Relaxed structures: LiAuP2

In LiAuP2, one Au atom in 10 was replaced by Cu, Zn or Pd. All runs used one cell of 40 atoms, in which the atoms and the lattice relaxed.

LiAuP2 (Cc), relaxed in r2SCAN:
{"group": "Cc", "cell": {"a": 6.394, "b": 9.738, "c": 5.435, "beta": 122.08}, "sites": [["Au", "4a", 0.1198, 0.088, 0.5863], ["Li", "4a", 0.498, 0.3032, 0.496], ["P", "4a", 0.0583, 0.3985, 0.3628], ["P", "4a", 0.1827, 0.3955, 0.824]]}

LiAuP2 (Cc), relaxed in HSE06:
{"group": "Cc", "cell": {"a": 6.368, "b": 9.734, "c": 5.416, "beta": 121.8}, "sites": [["Au", "4a", 0.1219, 0.0891, 0.5872], ["Li", "4a", 0.4916, 0.2991, 0.4914], ["P", "4a", 0.0608, 0.3988, 0.3649], ["P", "4a", 0.1844, 0.3957, 0.8257]]}

Cu substituting for Au in LiAuP2 (Cc), 1 in 10, relaxed in r2SCAN:
40
Lattice="6.7305 -4.8329 4.5461 -6.7183 -4.8182 -4.549 9.2752 -0.0132 -4.6636" pbc="T T T"
Cu 1.665 -3.847 -6.519
P 4.511 -5.804 -5.441
P 7.735 -1.018 -5.44
P 3.557 -3.812 -5.3
Li 5.981 -2.932 -4.67
Li -0.356 -2.94 -4.582
Au 0.223 -5.672 -4.211
Au 6.554 -5.67 -4.232
Au 9.773 -0.862 -4.244
P 9.528 -3.889 -3.16
P 6.444 -8.62 -3.092
P -3.287 -3.806 -3.079
P 3.116 -3.791 -3.149
P 8.585 -5.889 -2.994
P 2.231 -5.804 -2.955
P -4.205 -5.802 -2.889
P 5.454 -0.951 -2.949
Li 4.663 -6.754 -2.366
Li 11.043 -6.732 -2.426
Li 7.825 -1.974 -2.415
Li -1.765 -6.72 -2.31
Li 1.437 -1.9 -2.344
Au 5.169 -3.991 -1.963
Au 11.567 -4.004 -1.951
Au 1.984 -8.811 -1.931
Au -1.252 -3.976 -1.871
P 8.112 -5.909 -0.854
P 1.695 -5.837 -0.833
P 4.895 -1.014 -0.838
P 3.981 -8.672 -0.654
P 7.175 -3.905 -0.69
P 13.586 -3.834 -0.697
P 0.765 -3.85 -0.624
Li 0.036 -7.771 -0.091
Li 3.201 -2.939 -0.05
Li 9.589 -2.934 -0.107
Au 10.177 -5.675 0.315
Au 3.731 -5.678 0.37
P 6.655 -3.829 1.434
P 5.729 -5.818 1.646

Cu substituting for Au in LiAuP2 (Cc), 1 in 10, relaxed in PBEsol:
40
Lattice="6.73 -4.6916 4.5427 -6.7183 -4.6698 -4.5367 9.2023 -0.0082 -4.5483" pbc="T T T"
Cu 1.633 -3.576 -6.457
P 4.434 -5.661 -5.329
P 7.669 -1.03 -5.313
P 3.503 -3.654 -5.219
Li 5.929 -2.87 -4.567
Li -0.372 -2.908 -4.534
Au 9.728 -0.879 -4.167
Au 0.178 -5.552 -4.133
Au 6.484 -5.527 -4.139
P 3.073 -3.641 -3.068
P 6.391 -8.304 -2.991
P -3.303 -3.653 -3.041
P 9.455 -3.742 -3.034
P 8.51 -5.753 -2.914
P -4.205 -5.661 -2.891
P 2.193 -5.664 -2.91
P 5.421 -0.94 -2.887
Li -1.786 -6.489 -2.282
Li 4.605 -6.517 -2.292
Li 10.97 -6.489 -2.326
Li 1.407 -1.803 -2.309
Li 7.816 -1.786 -2.286
Au 1.982 -8.519 -1.905
Au 11.511 -3.861 -1.862
Au -1.264 -3.828 -1.853
Au 5.132 -3.846 -1.906
P 8.078 -5.78 -0.764
P 1.678 -5.701 -0.785
P 4.86 -1.032 -0.778
P 7.138 -3.767 -0.651
P 3.961 -8.389 -0.62
P 0.746 -3.709 -0.616
P 13.517 -3.698 -0.61
Li 0.031 -7.594 -0.089
Li 3.17 -2.89 -0.033
Li 9.541 -2.899 -0.036
Au 3.726 -5.536 0.385
Au 10.156 -5.534 0.371
P 6.641 -3.679 1.48
P 5.716 -5.675 1.651

Cu substituting for Au in LiAuP2 (Cc), 1 in 10, relaxed in HSE06:
40
Lattice="6.7144 -4.8341 4.5659 -6.7066 -4.8224 -4.5654 9.2284 -0.0074 -4.6413" pbc="T T T"
Cu 1.65 -3.858 -6.508
P 4.49 -5.801 -5.42
P 7.699 -1.012 -5.416
P 3.552 -3.811 -5.271
Li 5.931 -2.893 -4.677
Au 0.213 -5.685 -4.198
Au 6.534 -5.683 -4.212
Au 9.74 -0.871 -4.225
P 6.397 -8.623 -3.074
P 9.489 -3.881 -3.13
P -3.279 -3.809 -3.08
P 3.103 -3.796 -3.129
P 8.556 -5.875 -2.962
P -4.19 -5.801 -2.89
P 2.221 -5.802 -2.939
P 5.431 -0.947 -2.929
Li 4.608 -6.791 -2.376
Li 10.973 -6.761 -2.408
Li 7.752 -2.032 -2.419
Li 1.398 -1.939 -2.362
Li -1.798 -6.765 -2.329
Au 1.975 -8.803 -1.916
Au -1.243 -3.967 -1.872
Au 5.151 -3.98 -1.937
Au 11.528 -3.988 -1.922
P 8.081 -5.898 -0.825
P 1.69 -5.836 -0.82
P 4.879 -1.008 -0.819
P 7.154 -3.903 -0.658
P 13.538 -3.837 -0.654
P 3.968 -8.676 -0.632
P 0.768 -3.853 -0.613
Li 0.007 -7.732 -0.102
Li 3.163 -2.897 -0.064
Li 9.53 -2.892 -0.105
Li 6.325 -7.73 -0.049
Au 10.143 -5.688 0.348
Au 3.726 -5.689 0.384
P 6.635 -3.829 1.463
P 5.718 -5.815 1.671

Zn substituting for Au in LiAuP2 (Cc), 1 in 10, relaxed in r2SCAN:
40
Lattice="6.7906 -4.8328 4.5065 -6.7922 -4.8384 -4.5097 9.3556 0.0001 -4.6079" pbc="T T T"
Zn 1.684 -4.274 -6.445
P -1.813 -5.822 -5.32
P 4.587 -5.8 -5.335
P 7.78 -0.996 -5.335
P 3.642 -3.796 -5.206
Li 6.046 -2.888 -4.716
Au 0.286 -5.643 -4.232
Au 6.648 -5.635 -4.168
Au 9.786 -0.809 -4.078
P 6.426 -8.617 -3.057
P 9.63 -3.898 -3.089
P 3.147 -3.776 -3.078
P -3.305 -3.823 -3.028
P 8.676 -5.899 -2.94
P 2.268 -5.798 -2.928
P 5.483 -0.949 -2.928
P -4.279 -5.799 -2.848
Li 11.148 -6.717 -2.459
Li 7.763 -2.221 -2.49
Li 4.667 -6.756 -2.359
Li 1.425 -1.903 -2.352
Li -1.818 -6.731 -2.346
Au 1.986 -8.849 -1.88
Au 5.215 -3.999 -1.912
Au 11.682 -3.998 -1.909
Au -1.251 -4.014 -1.848
P 8.173 -5.921 -0.811
P 1.726 -5.809 -0.817
P 7.231 -3.921 -0.654
P 13.714 -3.796 -0.673
P 4.001 -8.676 -0.638
P 0.77 -3.825 -0.605
Li 0.03 -7.708 -0.195
Li 9.639 -2.857 -0.184
Li 3.218 -2.893 -0.073
Li 6.353 -7.718 -0.001
Au 10.243 -5.646 0.342
Au 3.774 -5.634 0.38
P 6.721 -3.808 1.463
P 5.772 -5.795 1.669

Zn substituting for Au in LiAuP2 (Cc), 1 in 10, relaxed in PBEsol:
40
Lattice="6.784 -4.6917 4.4932 -6.7912 -4.7012 -4.4922 9.2849 0.0076 -4.4934" pbc="T T T"
Zn 1.653 -4.068 -6.385
P 4.518 -5.669 -5.22
P 7.712 -1 -5.206
P 3.59 -3.652 -5.125
Li 5.987 -2.838 -4.599
Li -0.439 -2.859 -4.466
Au 0.244 -5.524 -4.167
Au 6.591 -5.497 -4.082
Au 9.736 -0.811 -3.995
P 6.365 -8.322 -2.959
P 9.559 -3.75 -2.966
P -3.319 -3.672 -2.989
P 3.097 -3.63 -2.997
P 8.612 -5.76 -2.864
P 2.228 -5.662 -2.887
P 5.44 -0.942 -2.871
P -4.278 -5.662 -2.848
Li 7.717 -2.092 -2.41
Li -1.825 -6.498 -2.325
Li 4.619 -6.518 -2.288
Li 11.074 -6.478 -2.342
Li 1.396 -1.804 -2.296
Au 1.978 -8.555 -1.865
Au 5.177 -3.855 -1.866
Au -1.261 -3.863 -1.828
Au 11.625 -3.847 -1.82
P 1.706 -5.674 -0.771
P 4.939 -0.996 -0.752
P 8.124 -5.793 -0.734
P 3.976 -8.396 -0.614
P 7.189 -3.785 -0.62
P 0.753 -3.681 -0.597
P 13.649 -3.649 -0.593
Li 0.022 -7.53 -0.174
Li 9.583 -2.821 -0.114
Li 3.198 -2.846 -0.044
Au 3.769 -5.501 0.388
Au 10.204 -5.508 0.385
P 6.697 -3.652 1.498
P 5.759 -5.651 1.668

Zn substituting for Au in LiAuP2 (Cc), 1 in 10, relaxed in HSE06:
40
Lattice="6.7524 -4.8403 4.5407 -6.7586 -4.8441 -4.5351 9.2746 0.0088 -4.5908" pbc="T T T"
Zn 1.664 -4.208 -6.458
P -1.825 -5.825 -5.33
P 4.537 -5.8 -5.33
P 7.72 -0.991 -5.323
P 3.619 -3.796 -5.185
Li 5.982 -2.846 -4.711
Au 0.254 -5.669 -4.209
Au 6.592 -5.656 -4.153
Au 9.735 -0.829 -4.086
P 9.551 -3.908 -3.059
P 3.11 -3.784 -3.064
P 6.358 -8.622 -3.042
P -3.289 -3.822 -3.037
P 8.61 -5.904 -2.906
P -4.242 -5.799 -2.854
P 2.241 -5.801 -2.918
P 5.449 -0.942 -2.908
Li 7.688 -2.246 -2.473
Li -1.843 -6.786 -2.358
Li 4.591 -6.796 -2.356
Li 11.045 -6.747 -2.431
Li 1.381 -1.941 -2.354
Au 1.97 -8.842 -1.869
Au -1.24 -4.005 -1.852
Au 5.176 -3.99 -1.893
Au 11.602 -3.984 -1.875
P 8.112 -5.93 -0.78
P 1.712 -5.818 -0.807
P 3.975 -8.686 -0.611
P 7.186 -3.932 -0.622
P 0.768 -3.843 -0.591
P 13.625 -3.804 -0.624
Li 0.005 -7.674 -0.206
Li 9.539 -2.813 -0.179
Li 3.165 -2.854 -0.078
Li 6.277 -7.681 0.019
Au 3.755 -5.658 0.396
Au 10.181 -5.671 0.376
P 6.678 -3.814 1.492
P 5.743 -5.794 1.699

Pd substituting for Au in LiAuP2 (Cc), 1 in 10, relaxed in r2SCAN:
40
Lattice="6.9098 -4.7749 4.4949 -6.8257 -4.7301 -4.5716 9.4421 -0.1189 -4.6094" pbc="T T T"
Pd 1.732 -3.907 -6.502
P -1.785 -5.755 -5.364
P 4.686 -5.8 -5.385
P 7.896 -1.099 -5.357
P 3.715 -3.83 -5.246
Li 6.13 -2.989 -4.646
Au 0.321 -5.541 -4.279
Au 6.755 -5.688 -4.228
Au 9.925 -0.886 -4.134
P 6.614 -8.569 -3.152
P 9.743 -3.927 -3.144
P -3.277 -3.756 -3.081
P 3.299 -3.798 -3.098
P 8.764 -5.914 -2.958
P 2.288 -5.751 -2.954
P -4.29 -5.705 -2.911
P 5.481 -0.988 -2.933
Li 11.268 -6.791 -2.475
Li 4.769 -6.683 -2.46
Li -1.75 -6.63 -2.455
Li 1.43 -1.934 -2.418
Li 7.992 -1.923 -2.394
Au 11.796 -4.085 -1.964
Au 2.086 -8.748 -1.94
Au -1.224 -3.958 -1.906
Au 5.342 -3.996 -1.913
P 8.29 -5.88 -0.83
P 1.777 -5.78 -0.825
P 4.118 -8.577 -0.717
P 7.374 -3.859 -0.684
P 13.82 -3.903 -0.735
P 0.795 -3.813 -0.661
Li 6.544 -7.705 -0.207
Li -0.005 -7.654 -0.129
Li 9.778 -2.952 -0.121
Li 3.226 -2.89 -0.114
Au 10.358 -5.655 0.334
Au 3.835 -5.583 0.359
P 6.868 -3.807 1.442
P 5.857 -5.76 1.612

Pd substituting for Au in LiAuP2 (Cc), 1 in 10, relaxed in PBEsol:
40
Lattice="6.9271 -4.6279 4.4767 -6.8369 -4.5862 -4.5641 9.3884 -0.128 -4.4853" pbc="T T T"
Pd 1.699 -3.713 -6.411
P 4.637 -5.674 -5.268
P -1.811 -5.626 -5.286
P 3.67 -3.694 -5.169
P 7.851 -1.119 -5.21
Li 6.07 -2.927 -4.563
Au 0.308 -5.41 -4.24
Au 6.721 -5.548 -4.149
Au 9.905 -0.918 -4.043
P 6.592 -8.272 -3.05
P 9.707 -3.8 -3.007
P -3.287 -3.605 -3.041
P 3.275 -3.647 -3.017
P 8.711 -5.798 -2.87
P -4.292 -5.567 -2.916
P 2.259 -5.603 -2.913
P 5.449 -0.99 -2.863
Li -1.767 -6.404 -2.465
Li 11.21 -6.566 -2.406
Li 4.728 -6.463 -2.419
Li 1.393 -1.852 -2.378
Li 7.96 -1.82 -2.322
Au 2.088 -8.455 -1.917
Au 11.772 -3.951 -1.859
Au -1.23 -3.806 -1.881
Au 5.326 -3.849 -1.856
P 1.772 -5.647 -0.78
P 4.11 -8.294 -0.699
P 8.271 -5.752 -0.736
P 0.787 -3.678 -0.651
P 13.794 -3.77 -0.643
P 7.355 -3.72 -0.646
Li -0.006 -7.456 -0.169
Li 6.508 -7.495 -0.153
Li 9.734 -2.895 -0.069
Li 3.203 -2.828 -0.107
Au 10.354 -5.51 0.387
Au 3.847 -5.441 0.36
P 6.873 -3.654 1.482
P 5.855 -5.613 1.613

Pd substituting for Au in LiAuP2 (Cc), 1 in 10, relaxed in HSE06:
40
Lattice="6.8874 -4.7734 4.5164 -6.8032 -4.7185 -4.5834 9.3908 -0.1147 -4.5951" pbc="T T T"
P 5.121 -5.805 -7.506
Pd 1.72 -3.888 -6.505
P 4.661 -5.78 -5.374
P -1.778 -5.737 -5.362
P 7.849 -1.092 -5.345
P 3.689 -3.82 -5.232
Li 6.074 -2.95 -4.66
Au 0.322 -5.544 -4.268
Au 6.723 -5.685 -4.209
Au 9.88 -0.9 -4.124
P 6.583 -8.552 -3.13
P 9.695 -3.923 -3.116
P 3.278 -3.787 -3.087
P -3.261 -3.749 -3.08
P 8.723 -5.901 -2.927
P 2.285 -5.74 -2.935
P 5.458 -0.979 -2.916
Li 11.196 -6.804 -2.453
Li 4.723 -6.698 -2.454
Li -1.763 -6.645 -2.461
Li 1.394 -1.962 -2.425
Li 7.93 -1.949 -2.394
Au 2.077 -8.723 -1.929
Au 11.747 -4.059 -1.934
Au 5.325 -3.968 -1.906
Au -1.208 -3.938 -1.906
P 8.253 -5.866 -0.804
P 1.772 -5.774 -0.81
P 4.101 -8.567 -0.692
P 7.345 -3.855 -0.656
P 13.767 -3.894 -0.696
P 0.8 -3.812 -0.642
Li 6.507 -7.685 -0.214
Li -0.019 -7.625 -0.125
Li 3.197 -2.857 -0.125
Li 9.713 -2.906 -0.118
Au 10.318 -5.659 0.363
Au 3.827 -5.593 0.374
P 6.837 -3.808 1.465
P 5.842 -5.76 1.636
